Crystal record: Cu4AgAl5 (P4/mmm)

Cu4AgAl5 was modelled from Ni4AgAl5 (P4/mmm) by replacing Ni by Cu.

How was it computed?
The geometry is from r2SCAN (500 eV cutoff) under symmetry constraints. Values from the hybrid HSE06 and PBEsol follow a separate relaxation.

Computing times, on virtual CPUs of a shared AMD EPYC server
Method | k-points | One run
r2SCAN | 12×12×2 | 74 s on 1 CPU
PBEsol | 12×12×2 | 40 s on 1 CPU
r2SCAN+rVV10 | 12×12×2 | 38 s on 1 CPU
HSE03 | 11×11×2 | 32 s on 6 CPUs
HSE06 | 11×11×2 | 46 s on 6 CPUs
One run is the wall time to compute the 10-atom cell from scratch, at fixed geometry with those k-points, plus any analysis of its bands, orbitals and charges, which differs between methods.

HSE06 tends to make a metal's bands too wide and its moments too large, so a GGA is often nearer to measurement. The density of states is a broadened average over interpolated bands, and can be 20% or more from the value at the Fermi level itself.

Where are the atoms?
data_Cu4AgAl5
_symmetry_space_group_name_H-M 'P4/mmm'
_symmetry_Int_Tables_number 123
_cell_length_a 2.816
_cell_length_b 2.816
_cell_length_c 17.327
_cell_angle_alpha 90
_cell_angle_beta 90
_cell_angle_gamma 90
loop_
_atom_site_label
_atom_site_fract_x
_atom_site_fract_y
_atom_site_fract_z
Al1 0.5 0.5 0.5
Al2 0.5 0.5 0.1207
Al3 0.5 0.5 0.3109
Cu1 0 0 0.2156
Cu2 0 0 0.4061
Ag1 0 0 0

What does the calculation predict?
Property | Method and value
Formation energy (eV/atom) | r2SCAN gives −0.126, HSE06 gives −0.120, PBEsol gives −0.136
Volume per atom (Å³) | r2SCAN gives 13.74, HSE06 gives 14.05, PBEsol gives 13.67
Bulk modulus (GPa) | PBEsol gives 120
Density of states at E_F (states/eV per atom) | r2SCAN gives 0.30, HSE06 gives 0.25, PBEsol gives 0.33
Highest phonon at Γ (cm⁻¹) | PBEsol gives 282

It has no band gap in r2SCAN. It has none in HSE03 or HSE06 either. The force field EAM has no result, as it relaxes the parent to another structure.

What is known of its stability?
At 0 K, PBEsol finds an imaginary vibration in a supercell of 500 atoms, which may only come from too few k-points.